Relaxed structures: TiWO5

Biaxial strain was applied to TiWO5 in the (010) plane. Positive strain is tensile. Indices refer to the conventional cell of the ordered crystal (Amm2). The atoms and the rest of the lattice relaxed, so that the only stress is the imposed one.

TiWO5 (Amm2), -1% biaxial strain in the (010) plane, relaxed in r2SCAN (VASP):
{"group": "Amm2", "cell": {"a": 3.724, "b": 3.824, "c": 12.593}, "sites": [["O", "2a", 0, 0, 0.3276], ["O", "2a", 0, 0, 0.6908], ["O", "2a", 0, 0, 0.9929], ["O", "2b", 0.5, 0, 0.1487], ["O", "2b", 0.5, 0, 0.8453], ["Ti", "2a", 0, 0, 0.1454], ["W", "2a", 0, 0, 0.8493]]}

TiWO5 (Amm2), -1% biaxial strain in the (010) plane, relaxed in PBEsol (VASP):
{"group": "Amm2", "cell": {"a": 3.723, "b": 3.821, "c": 12.546}, "sites": [["O", "2a", 0, 0, 0.3284], ["O", "2a", 0, 0, 0.69], ["O", "2a", 0, 0, 0.9932], ["O", "2b", 0.5, 0, 0.1502], ["O", "2b", 0.5, 0, 0.845], ["Ti", "2a", 0, 0, 0.1449], ["W", "2a", 0, 0, 0.8484]]}

TiWO5 (Amm2), -2% biaxial strain in the (010) plane, relaxed in r2SCAN (VASP):
{"group": "Amm2", "cell": {"a": 3.687, "b": 3.844, "c": 12.466}, "sites": [["O", "2a", 0, 0, 0.3286], ["O", "2a", 0, 0, 0.6889], ["O", "2a", 0, 0, 0.993], ["O", "2b", 0.5, 0, 0.1528], ["O", "2b", 0.5, 0, 0.8438], ["Ti", "2a", 0, 0, 0.1452], ["W", "2a", 0, 0, 0.8477]]}

TiWO5 (Amm2), -2% biaxial strain in the (010) plane, relaxed in PBEsol (VASP):
{"group": "Amm2", "cell": {"a": 3.685, "b": 3.841, "c": 12.419}, "sites": [["O", "2a", 0, 0, 0.3293], ["O", "2a", 0, 0, 0.6878], ["O", "2a", 0, 0, 0.9933], ["O", "2b", 0.5, 0, 0.1548], ["O", "2b", 0.5, 0, 0.8435], ["Ti", "2a", 0, 0, 0.1446], ["W", "2a", 0, 0, 0.8467]]}

TiWO5 (Amm2), -3% biaxial strain in the (010) plane, relaxed in r2SCAN (VASP):
{"group": "Amm2", "cell": {"a": 3.649, "b": 3.864, "c": 12.339}, "sites": [["O", "2a", 0, 0, 0.3296], ["O", "2a", 0, 0, 0.6867], ["O", "2a", 0, 0, 0.9931], ["O", "2b", 0.5, 0, 0.1574], ["O", "2b", 0.5, 0, 0.8422], ["Ti", "2a", 0, 0, 0.1449], ["W", "2a", 0, 0, 0.8461]]}

TiWO5 (Amm2), -3% biaxial strain in the (010) plane, relaxed in PBEsol (VASP):
{"group": "Amm2", "cell": {"a": 3.648, "b": 3.86, "c": 12.292}, "sites": [["O", "2a", 0, 0, 0.3303], ["O", "2a", 0, 0, 0.6855], ["O", "2a", 0, 0, 0.9934], ["O", "2b", 0.5, 0, 0.1592], ["O", "2b", 0.5, 0, 0.8418], ["Ti", "2a", 0, 0, 0.1445], ["W", "2a", 0, 0, 0.8452]]}

TiWO5 (Amm2), -3% biaxial strain in the (010) plane, other dimensions held, relaxed in r2SCAN (VASP):
{"group": "Amm2", "cell": {"a": 3.649, "b": 3.803, "c": 12.339}, "sites": [["O", "2a", 0, 0, 0.3291], ["O", "2a", 0, 0, 0.687], ["O", "2a", 0, 0, 0.9933], ["O", "2b", 0.5, 0, 0.1567], ["O", "2b", 0.5, 0, 0.8426], ["Ti", "2a", 0, 0, 0.1444], ["W", "2a", 0, 0, 0.8469]]}

TiWO5 (Amm2), -3% biaxial strain in the (010) plane, other dimensions held, relaxed in PBEsol (VASP):
{"group": "Amm2", "cell": {"a": 3.648, "b": 3.801, "c": 12.292}, "sites": [["O", "2a", 0, 0, 0.3298], ["O", "2a", 0, 0, 0.6859], ["O", "2a", 0, 0, 0.9936], ["O", "2b", 0.5, 0, 0.1586], ["O", "2b", 0.5, 0, 0.8421], ["Ti", "2a", 0, 0, 0.1441], ["W", "2a", 0, 0, 0.8459]]}
